Computed properties of Ni2CoSn (Fm-3m)

This crystal was modelled from Ag2CuSn (Fm-3m; itself made from Ni2CuSn by substitution) by replacing Ag by Ni, then replacing Cu by Co.

Structure relaxed by PBEsol in the program GPAW. Relaxed separately: the machine-learned potential PET-OMat-S and rSCAN (VASP).

Computing times, on virtual CPUs of a shared server
Method | k-points | One run
PBEsol (GPAW) | 11×11×11 | 2.4 min on 2 CPUs
rSCAN (VASP) | 11×11×11 | not given
PET-OMat-S | n/a | under 1 s on 1 CPU
One run is the wall time to compute the 4-atom cell from scratch, at fixed geometry with those k-points, plus any analysis of its bands, orbitals and charges, which differs between methods.

A machine-learned potential finds that this structure, once disturbed, distorts and gains at least 59 meV per atom. The density of states is a broadened average over interpolated bands, and can be 20% or more from the value at the Fermi level itself. The Fermi velocity is from interpolated bands, which at times puts it 10 to 20% too low. Bulk Ni2CoSn was computed with parallel spins. At its relaxed geometry under PBEsol, one antiparallel start ends about 20 meV per magnetic atom higher, and no other order was tried.

The crystal is cubic (Fm-3m). Its primitive cell in extended XYZ format, in Å:
4
Lattice="0 2.9295 2.9295 2.9295 0 2.9295 2.9295 2.9295 0" pbc="T T T"
Co 0 0 0
Ni 1.465 1.465 1.465
Ni 4.394 4.394 4.394
Sn 2.93 2.93 2.93

Formation energy (eV/atom): PBEsol gives −0.032, PET-OMat-S gives 0.012, rSCAN gives 0.045
Spin moment per atom (μB): PBEsol gives 0.38, rSCAN gives 0.48
Volume per atom (Å³): PBEsol gives 12.57, PET-OMat-S gives 13.12, rSCAN gives 12.76
Density of states at E_F (states/eV per atom): PBEsol gives 1.45, rSCAN gives 1.48
Mean Fermi velocity (10⁵ m/s): PBEsol gives 2.0, rSCAN gives 2.0

It has no band gap in PBEsol, and the states at the Fermi level are mainly Co d and Ni d.

At 0 K, PET-OMat-S finds it unstable against strain.